Relaxed structures: In2GaAlSb4

In In2GaAlSb4, every Sb atom was replaced by N, P or As. Each began in the structure of In2GaAlSb4, and the atoms and the lattice relaxed within its symmetry.

In2GaAlN4 (P-42m), relaxed in PBE (VASP):
{"group": "P-42m", "cell": {"a": 4.735, "c": 4.801}, "sites": [["Al", "1d", 0.5, 0.5, 0], ["Ga", "1a", 0, 0, 0], ["In", "2f", 0, 0.5, 0.5], ["N", "4n", 0.2562, 0.2562, 0.7853]]}

In2GaAlAs4 (P-42m), relaxed in PBE (VASP):
{"group": "P-42m", "cell": {"a": 5.948, "c": 5.983}, "sites": [["Al", "1d", 0.5, 0.5, 0], ["As", "4n", 0.2509, 0.2509, 0.7704], ["Ga", "1a", 0, 0, 0], ["In", "2f", 0, 0.5, 0.5]]}

In2GaAlAs4 (P-42m), held on the lattice of In2GaAlSb4, relaxed in PBE (VASP):
{"group": "P-42m", "cell": {"a": 6.418, "c": 6.454}, "sites": [["Al", "1d", 0.5, 0.5, 0], ["As", "4n", 0.2524, 0.2524, 0.7679], ["Ga", "1a", 0, 0, 0], ["In", "2f", 0, 0.5, 0.5]]}
